Relaxed structures: K5PtAuO2

In K5PtAuO2, every Au atom was replaced by Cu or Ag. Each began in the structure of K5PtAuO2, and the atoms and the lattice relaxed within its symmetry.

K5PtAuO2 (P4/mmm), relaxed in PBEsol (VASP):
{"group": "P4/mmm", "cell": {"a": 5.277, "c": 9.052}, "sites": [["Au", "1c", 0.5, 0.5, 0], ["K", "1a", 0, 0, 0], ["K", "4i", 0, 0.5, 0.2871], ["O", "2g", 0, 0, 0.2777], ["Pt", "1b", 0, 0, 0.5]]}

K5PtAuO2 (P4/mmm), relaxed in GAM (VASP):
{"group": "P4/mmm", "cell": {"a": 5.43, "c": 9.291}, "sites": [["Au", "1c", 0.5, 0.5, 0], ["K", "1a", 0, 0, 0], ["K", "4i", 0, 0.5, 0.2882], ["O", "2g", 0, 0, 0.2776], ["Pt", "1b", 0, 0, 0.5]]}

K5PtAuO2 (P4/mmm), relaxed in revTPSS (VASP):
{"group": "P4/mmm", "cell": {"a": 5.341, "c": 9.19}, "sites": [["Au", "1c", 0.5, 0.5, 0], ["K", "1a", 0, 0, 0], ["K", "4i", 0, 0.5, 0.2901], ["O", "2g", 0, 0, 0.2774], ["Pt", "1b", 0, 0, 0.5]]}

K5PtAuO2 (P4/mmm), relaxed in AM05 (SIESTA):
{"group": "P4/mmm", "cell": {"a": 5.268, "c": 9.025}, "sites": [["Au", "1c", 0.5, 0.5, 0], ["K", "1a", 0, 0, 0], ["K", "4i", 0, 0.5, 0.2876], ["O", "2g", 0, 0, 0.2765], ["Pt", "1b", 0, 0, 0.5]]}

K5PtCuO2 (P4/mmm), relaxed in PBEsol (VASP):
{"group": "P4/mmm", "cell": {"a": 5.293, "c": 9.086}, "sites": [["Cu", "1c", 0.5, 0.5, 0], ["K", "1a", 0, 0, 0], ["K", "4i", 0, 0.5, 0.29], ["O", "2g", 0, 0, 0.2779], ["Pt", "1b", 0, 0, 0.5]]}

K5PtAgO2 (P4/mmm), relaxed in PBEsol (VASP):
{"group": "P4/mmm", "cell": {"a": 5.313, "c": 9.113}, "sites": [["Ag", "1c", 0.5, 0.5, 0], ["K", "1a", 0, 0, 0], ["K", "4i", 0, 0.5, 0.2914], ["O", "2g", 0, 0, 0.2789], ["Pt", "1b", 0, 0, 0.5]]}

K5PtAgO2 (P4/mmm), relaxed in GAM (VASP):
{"group": "P4/mmm", "cell": {"a": 5.469, "c": 9.357}, "sites": [["Ag", "1c", 0.5, 0.5, 0], ["K", "1a", 0, 0, 0], ["K", "4i", 0, 0.5, 0.2919], ["O", "2g", 0, 0, 0.279], ["Pt", "1b", 0, 0, 0.5]]}

K5PtAgO2 (P4/mmm), relaxed in revTPSS (VASP):
{"group": "P4/mmm", "cell": {"a": 5.378, "c": 9.252}, "sites": [["Ag", "1c", 0.5, 0.5, 0], ["K", "1a", 0, 0, 0], ["K", "4i", 0, 0.5, 0.2935], ["O", "2g", 0, 0, 0.2791], ["Pt", "1b", 0, 0, 0.5]]}

K5PtAgO2 (P4/mmm), relaxed in AM05 (SIESTA):
{"group": "P4/mmm", "cell": {"a": 5.302, "c": 9.1}, "sites": [["Ag", "1c", 0.5, 0.5, 0], ["K", "1a", 0, 0, 0], ["K", "4i", 0, 0.5, 0.2921], ["O", "2g", 0, 0, 0.2782], ["Pt", "1b", 0, 0, 0.5]]}

K5PtCuO2 (P4/mmm), held on the lattice of K5PtAuO2, relaxed in r2SCAN (VASP):
{"group": "P4/mmm", "cell": {"a": 5.283, "c": 9.133}, "sites": [["Cu", "1c", 0.5, 0.5, 0], ["K", "1a", 0, 0, 0], ["K", "4i", 0, 0.5, 0.2915], ["O", "2g", 0, 0, 0.2757], ["Pt", "1b", 0, 0, 0.5]]}

K5PtCuO2 (P4/mmm), held on the lattice of K5PtAuO2, relaxed in PBEsol (VASP):
{"group": "P4/mmm", "cell": {"a": 5.276, "c": 9.051}, "sites": [["Cu", "1c", 0.5, 0.5, 0], ["K", "1a", 0, 0, 0], ["K", "4i", 0, 0.5, 0.2896], ["O", "2g", 0, 0, 0.2773], ["Pt", "1b", 0, 0, 0.5]]}
